Relaxed structures: MgCd4S3Se2

One point defect at a time was put into MgCd4S3Se2: Se-on-S antisite (next to 1 Cd and 3 Mg); Se vacancy (site 2 of 2); Mg-on-Cd antisite (next to 3 S and 1 Se). The perfect cell has 30 atoms. Its lattice was held, and the atoms relaxed.

MgCd4S3Se2 (P1), relaxed in PBEsol:
30
Lattice="6.2511 3.609 0.0005 0 7.2181 -0.0005 0.002 -2.4072 17.0133" pbc="T T T"
Cd 0 -0.002 0.122
Cd 2.084 3.607 0.122
Cd 4.168 7.217 0.122
S 0 0.001 2.651
S 2.084 3.61 2.651
S 4.168 7.219 2.651
Mg 0 2.407 3.331
Mg 4.168 2.407 3.331
Mg 2.084 6.016 3.331
S 0.001 2.406 5.775
S 4.168 2.406 5.776
S 2.084 6.015 5.775
Cd 2.084 1.203 6.581
Cd 0.001 4.812 6.581
Cd 4.168 4.812 6.581
Se 2.085 1.201 9.211
Se 0.001 4.81 9.21
Se 4.168 4.81 9.211
Cd 0.001 -0.002 10.195
Cd 2.085 3.607 10.195
Cd 4.168 7.216 10.195
Se 0.002 0.001 12.818
Se 2.085 3.61 12.818
Se 4.169 7.219 12.818
Cd 0.001 2.407 13.805
Cd 4.169 2.407 13.806
Cd 2.085 6.016 13.805
S 0.002 2.403 16.323
S 4.17 2.403 16.323
S 2.086 6.012 16.323

MgCd4S3Se2 (started in P1), relaxed in r2SCAN:
{"group": "Cm", "cell": {"a": 7.266, "b": 4.195, "c": 17.336, "beta": 98.03}, "sites": [["Cd", "2a", 0.0025, 0, 0.0077], ["Cd", "2a", 0.104, 0.5, 0.8115], ["Cd", "2a", 0.1996, 0, 0.5992], ["Cd", "2a", 0.2956, 0.5, 0.3867], ["Mg", "2a", 0.3988, 0, 0.1961], ["S", "2a", 0.0522, 0, 0.1564], ["S", "2a", 0.153, 0.5, 0.9595], ["S", "2a", 0.4462, 0, 0.3386], ["Se", "2a", 0.2512, 0, 0.7533], ["Se", "2a", 0.3469, 0.5, 0.5411]]}

A neutral Se-on-S antisite (next to 1 Cd and 3 Mg) in MgCd4S3Se2 (P1), 30-atom cell, relaxed in PBEsol:
30
Lattice="6.2511 3.609 0.0005 0 7.2181 -0.0005 0.002 -2.4072 17.0133" pbc="T T T"
Cd 0 -0.002 0.104
Cd 2.084 3.607 0.104
Cd 4.167 7.217 0.053
S 0 0.001 2.636
S 2.084 3.61 2.636
Se 4.168 7.219 2.666
Mg 0.076 2.363 3.365
Mg 4.168 2.494 3.366
Mg 2.008 5.972 3.365
S 0.011 2.401 5.802
S 4.168 2.418 5.803
S 2.073 6.01 5.802
Cd 2.092 1.199 6.599
Cd 4.168 4.822 6.596
Cd 6.243 8.417 6.599
Se 2.089 1.198 9.221
Se 4.168 4.814 9.218
Se 6.248 8.417 9.221
Cd 2.086 3.607 10.19
Cd 6.251 3.607 10.191
Cd 4.168 7.215 10.206
Se 2.092 3.613 12.807
Se 6.247 3.613 12.807
Se 4.169 7.211 12.818
Cd 0.013 2.409 13.788
Cd 4.169 2.4 13.789
Cd 2.075 6.019 13.788
S 0.013 2.409 16.3
S 4.17 2.392 16.3
S 2.075 6.018 16.3

A neutral Se-on-S antisite (next to 1 Cd and 3 Mg) in MgCd4S3Se2 (P1), 30-atom cell, relaxed in r2SCAN:
30
Lattice="6.293 3.6332 0 0 7.2665 0 0.0001 -2.4222 17.1662" pbc="T T T"
Cd 0 -0.001 0.118
Cd 2.098 3.632 0.118
Cd 4.195 7.266 0.06
S 0 0.001 2.674
S 2.098 3.634 2.674
Se 4.195 7.267 2.693
Mg 0.073 2.381 3.398
Mg 4.195 2.507 3.399
Mg 2.025 6.014 3.398
S 0.012 2.416 5.837
S 4.195 2.436 5.838
S 2.086 6.05 5.837
Cd 2.107 1.206 6.656
Cd 4.195 4.855 6.653
Cd 6.284 8.473 6.656
Se 2.101 1.207 9.299
Se 4.195 4.847 9.295
Se 6.289 8.474 9.299
Cd 2.099 3.632 10.281
Cd 6.292 3.632 10.281
Cd 4.195 7.264 10.297
Se 2.104 3.638 12.92
Se 6.287 3.638 12.92
Se 4.195 7.26 12.931
Cd 0.011 2.427 13.914
Cd 4.195 2.417 13.914
Cd 2.087 6.06 13.914
S 0.012 2.427 16.448
S 4.195 2.409 16.448
S 2.086 6.061 16.448

A neutral Se vacancy (site 2 of 2) in MgCd4S3Se2 (P1), 30-atom cell, relaxed in PBEsol:
29
Lattice="6.2511 3.609 0.0005 0 7.2181 -0.0005 0.002 -2.4072 17.0133" pbc="T T T"
Cd 2.075 3.611 0.006
Cd 4.163 7.19 0.008
S 0.011 0.007 2.559
S 2.075 3.613 2.569
S 4.165 7.207 2.579
Mg 0.003 2.403 3.342
Mg 4.17 2.412 3.319
Mg 2.077 6.012 3.343
S 0.022 2.391 5.836
S 4.163 2.438 5.82
S 2.046 5.998 5.837
Cd 2.121 1.182 6.711
Cd 4.16 4.857 6.714
Cd 6.199 8.398 6.721
Se 2.198 1.133 9.386
Se 4.152 4.969 9.392
Se 6.098 8.346 9.399
Cd 2.068 3.613 10.204
Cd 6.236 3.613 10.204
Cd 4.139 7.223 10.898
Se 0.008 -0.027 12.857
Se 2.095 3.631 12.857
Cd 2.476 6.25 13.535
Cd 4.152 2.011 13.556
Cd 5.989 6.157 13.592
S 4.173 2.355 16.126
S 2.139 6.039 16.11
S 6.218 6.033 16.152
Cd 0.034 -2.386 17.003

A neutral Mg-on-Cd antisite (next to 3 S and 1 Se) in MgCd4S3Se2 (P1), 30-atom cell, relaxed in PBEsol:
30
Lattice="6.2511 3.609 0.0005 0 7.2181 -0.0005 0.002 -2.4072 17.0133" pbc="T T T"
Cd 0 0.001 0.125
Cd 2.085 3.607 0.127
Cd 4.166 7.216 0.127
S 0 0.004 2.658
S 2.087 3.608 2.66
S 4.165 7.217 2.66
Mg 0 2.409 3.349
Mg 4.17 2.405 3.349
Mg 2.082 6.015 3.349
S 4.212 2.381 5.799
S 0.001 2.457 5.799
S 2.04 5.99 5.799
Cd 2.084 1.204 6.575
Mg 0 4.812 6.574
Cd 4.168 4.813 6.575
Se 2.085 1.201 9.209
Se 0.001 4.811 9.155
Se 4.168 4.81 9.209
Cd 0.001 -0.017 10.182
Cd 2.071 3.615 10.182
Cd 4.182 7.224 10.182
Se 0.002 -0.002 12.808
Se 2.083 3.61 12.808
Se 4.172 7.219 12.808
Cd 0.002 2.404 13.803
Cd 4.168 2.407 13.8
Cd 2.087 6.016 13.799
S 0.002 2.403 16.325
S 4.169 2.404 16.321
S 2.086 6.013 16.321

A neutral Mg-on-Cd antisite (next to 3 S and 1 Se) in MgCd4S3Se2 (P1), 30-atom cell, relaxed in r2SCAN:
30
Lattice="6.293 3.6332 0 0 7.2665 0 0 -2.4222 17.1662" pbc="T T T"
Cd 0 0.002 0.137
Cd 2.1 3.631 0.14
Cd 4.193 7.264 0.14
S 0 0.007 2.695
S 2.103 3.631 2.696
S 4.19 7.264 2.696
Mg 0 2.428 3.389
Mg 4.2 2.42 3.389
Mg 2.093 6.053 3.389
S 4.252 2.39 5.842
S 0 2.488 5.842
S 2.041 6.023 5.842
Cd 2.098 1.212 6.632
Mg 0 4.845 6.627
Cd 4.195 4.845 6.632
Se 0 4.844 9.213
Se 2.098 1.21 9.287
Se 4.195 4.843 9.287
Cd 0 -0.02 10.268
Cd 2.08 3.642 10.268
Cd 4.213 7.276 10.268
Se 0 -0.002 12.918
Se 2.094 3.635 12.918
Se 4.199 7.268 12.918
Cd 0 2.42 13.928
Cd 4.193 2.424 13.922
Cd 2.1 6.057 13.922
S 0 2.42 16.474
S 4.195 2.422 16.468
S 2.098 6.055 16.468
